Relaxed structures: HfWO5

One point defect at a time was put into HfWO5: O vacancy (site 3 of 5); O vacancy (site 4 of 5). The perfect cell has 28 atoms. Its lattice was held, and the atoms relaxed.

A neutral O vacancy (site 3 of 5) in HfWO5 (Pm), 28-atom cell, relaxed in PBE (VASP):
27
Lattice="0 -7.6504 0 2.4378 -3.8252 6.7151 -5.3786 0 6.2732" pbc="T T T"
O 0.493 -5.628 1.552
O 0.493 -2.026 1.552
O -2.483 -3.827 3.292
O -1.888 -7.652 3.359
O -0.346 -3.827 5.032
W -2.516 -7.652 5.09
W -2.221 -3.827 5.06
W 1.723 -7.652 5.228
O -2.285 -5.782 5.22
W 1.548 -3.827 5.206
O -2.285 -1.871 5.22
O 1.633 -9.553 5.274
O -4.373 -7.652 5.306
O 1.633 -5.751 5.274
O -4.324 -3.827 5.471
O 0.259 -7.652 6.39
O -2.228 -3.827 7.058
O -2.657 -7.652 7.169
O 1.265 -3.827 7.239
Hf -4.621 -7.652 7.745
Hf -4.089 -3.827 7.792
Hf -0.839 -7.652 8.077
Hf -0.46 -3.827 8.277
O -0.976 -9.586 8.503
O -0.976 -5.718 8.503
O -3.918 -7.652 9.706
O -3.401 -3.827 9.686

A neutral O vacancy (site 4 of 5) in HfWO5 (Pm), 28-atom cell, relaxed in PBE (VASP):
27
Lattice="0 -7.6504 0 2.4378 -3.8252 6.7151 -5.3786 0 6.2732" pbc="T T T"
O 0.427 -5.716 1.946
O 0.427 -1.934 1.946
O -1.994 -3.825 3.128
O -2.516 -7.65 3.152
W -2.25 -7.65 4.947
W -2.423 -3.825 4.921
O -2.338 -5.749 4.991
O -2.338 -1.901 4.991
W 1.625 -7.65 5.218
W 1.329 -3.825 5.246
O 1.562 -9.607 5.378
O 1.562 -5.694 5.378
O -0.528 -3.825 5.459
O -0.48 -7.65 5.63
O -3.708 -7.65 6.114
O -2.707 -3.825 6.954
O 1.615 -7.65 7.214
O 1.182 -3.825 7.327
Hf -4.817 -7.65 7.793
Hf -0.247 -7.65 7.949
Hf -0.78 -3.825 7.907
O -1.044 -9.451 7.986
O -1.044 -5.85 7.986
Hf -4.434 -3.825 7.991
O -4.022 -7.65 9.724
O -3.423 -3.825 9.787
O -1.879 -7.65 11.461
